Crystal record: KLaZrTiO6 (I-4)

KLaZrTiO6 was modelled from KLaZr2O6 (I-42m; itself made from SrTiO3 by substitution) by replacing 50% of the Zr by Ti in an ordered pattern.

The geometry is from r2SCAN (VASP, 520 eV cutoff) under symmetry constraints. Single-point runs followed with the hybrid HSE06 (VASP). Values from PBEsol (VASP) and the machine-learned potential MACE-MPA-0 follow a separate relaxation.

Computing times, on virtual CPUs of a shared Intel Xeon server
Method | k-points | One run
r2SCAN (VASP) | 6×6×6 | not given
r2SCAN (GPAW) | 6×6×6 | 64 min on 8 CPUs
PBEsol (VASP) | 6×6×6 | not given
MS2 (VASP) | 6×6×6 | not given
HSE06 (VASP) | 4×4×4 | not given
MACE-MPA-0 | n/a | under 1 s on 1 CPU
One run is the wall time to compute the 10-atom cell from scratch, at fixed geometry with those k-points, plus any analysis of its bands, orbitals and charges, which differs between methods.

Tetragonal, I-4 (No. 82), with a = 5.622 Å, c = 8.151 Å
O 8g (0.291, 0.307, 0.231), 4f (0, 1/2, 0.007)
K 2a (0, 0, 0)
Ti 2c (0, 1/2, 1/4)
Zr 2d (1/2, 0, 1/4)
La 2b (0, 0, 1/2)

La has 8 O at 2.47 to 2.81 Å.

Band gap (eV): r2SCAN gives 3.08, HSE06 gives 4.13, PBEsol gives 2.65
Formation energy (eV/atom): r2SCAN gives −3.431, PBEsol gives −3.208, MACE-MPA-0 gives −3.211
Volume per atom (Å³): r2SCAN gives 12.88, PBEsol gives 12.69, MACE-MPA-0 gives 13.17
Harmonic-mean hole mass (m_e): PBEsol gives 1.23

In r2SCAN the gap is direct; the valence edge is mainly O p; the conduction edge is mainly Ti d and Zr d.

At 0 K, MACE-MPA-0 finds it unstable, with imaginary vibration at the zone centre (down to 89i cm⁻¹).